Relaxed structures: K2TlIn

A uniaxial stress strained K2TlIn along [110]. Positive strain is tensile. The atoms and the rest of the lattice relaxed, so that the only stress is the imposed one.

K2TlIn (F-43m), -0.8% uniaxial strain along [110], relaxed in PBE (Quantum ESPRESSO):
{"group": "Imm2", "cell": {"a": 5.752, "b": 5.814, "c": 8.226}, "sites": [["In", "2a", 0, 0, 0.5017], ["K", "2a", 0, 0, 0.9995], ["K", "2b", 0, 0.5, 0.7504], ["Tl", "2b", 0, 0.5, 0.2484]]}

K2TlIn (F-43m), -1.6% uniaxial strain along [110], relaxed in PBE (Quantum ESPRESSO):
{"group": "Imm2", "cell": {"a": 5.706, "b": 5.829, "c": 8.254}, "sites": [["In", "2a", 0, 0, 0.5036], ["K", "2a", 0, 0, 0.9989], ["K", "2b", 0, 0.5, 0.751], ["Tl", "2b", 0, 0.5, 0.2466]]}

K2TlIn (F-43m), -2.4% uniaxial strain along [110], relaxed in PBE (Quantum ESPRESSO):
{"group": "Imm2", "cell": {"a": 5.659, "b": 5.836, "c": 8.276}, "sites": [["In", "2a", 0, 0, 0.4949], ["K", "2a", 0, 0, 0.0016], ["K", "2b", 0, 0.5, 0.2486], ["Tl", "2b", 0, 0.5, 0.7548]]}

K2TlIn (F-43m), -2.4% uniaxial strain along [110], other dimensions held, relaxed in PBE (Quantum ESPRESSO):
{"group": "Imm2", "cell": {"a": 5.659, "b": 5.798, "c": 8.2}, "sites": [["In", "2a", 0, 0, 0.5038], ["K", "2a", 0, 0, 0.9989], ["K", "2b", 0, 0.5, 0.7509], ["Tl", "2b", 0, 0.5, 0.2464]]}
